Y4SnBiS2 (P2/m)

Y4SnBiS2 was derived from Y4SnSbSe2 (P2/m) by replacing Se by S, then replacing Sb by Bi.

r2SCAN: meta-GGA DFT (our DFT code), gave the structure
PBEsol: plane-wave DFT (our DFT code), relaxed for itself
PET-OMAD-S: machine-learned potential, relaxed for itself
vdW-DF3-opt2: plane-wave DFT (Quantum ESPRESSO), relaxed for itself

Computing times, on virtual CPUs of a shared AMD EPYC server
Method | k-points | One run
r2SCAN (our DFT code) | 6×10×6 | 98 s on 1 CPU
PBEsol (our DFT code) | 6×10×6 | 70 s on 1 CPU
vdW-DF3-opt2 (Quantum ESPRESSO) | 6×10×6 | not given
r2SCAN+SOC (our DFT code) | 6×10×6 | 87 s on 6 CPUs
HSE03 (our DFT code) | 5×8×5 | 46 s on 6 CPUs
HSE06 (our DFT code) | 5×8×5 | 56 s on 6 CPUs
PET-OMAD-S | n/a | under 1 s on 1 CPU
One run is the wall time to compute the 8-atom cell from scratch, at fixed geometry with those k-points, plus any analysis of its bands, orbitals and charges, which differs between methods.

The formation energy's elemental references include the S8 molecule. vdW-DF3-opt2 is a nonlocal van der Waals functional of the third generation, whose exchange and kernel were fitted together to molecular dimers. The density of states is a broadened average over interpolated bands, and can be 20% or more from the value at the Fermi level itself.

The crystal is monoclinic, P2/m (No. 10), with a = 7.241 Å, b = 4.183 Å, c = 7.275 Å, β = 109.5°. Its sites are S 1e (1/2, 1/2, 0), 1g (1/2, 0, 1/2); Y 2m (0.729, 0, 0.237), 2n (0.268, 1/2, 0.251); Sn 1a (0, 0, 0); Bi 1f (0, 1/2, 1/2).

Property | Method and value
Formation energy (eV/atom) | r2SCAN gives −1.592, PBEsol gives −1.443, PET-OMAD-S gives −1.469, vdW-DF3-opt2 gives −1.494
Volume per atom (Å³) | r2SCAN gives 25.97, PBEsol gives 24.75, PET-OMAD-S gives 24.70, vdW-DF3-opt2 gives 25.29
Bulk modulus (GPa) | r2SCAN gives 69, PBEsol gives 73, PET-OMAD-S gives 75
Density of states at E_F (states/eV per atom) | r2SCAN gives 0.32, PBEsol gives 0.51, vdW-DF3-opt2 gives 0.45
Shear modulus (GPa) | r2SCAN gives 42, PBEsol gives 34, PET-OMAD-S gives 37
Debye temperature from elasticity (K) | r2SCAN gives 295, PBEsol gives 266, PET-OMAD-S gives 276

It has no band gap in r2SCAN, and the states at the Fermi level are mainly Y d. It has none in HSE03 or HSE06 either.

At 0 K, PBEsol finds no imaginary vibration at the zone centre.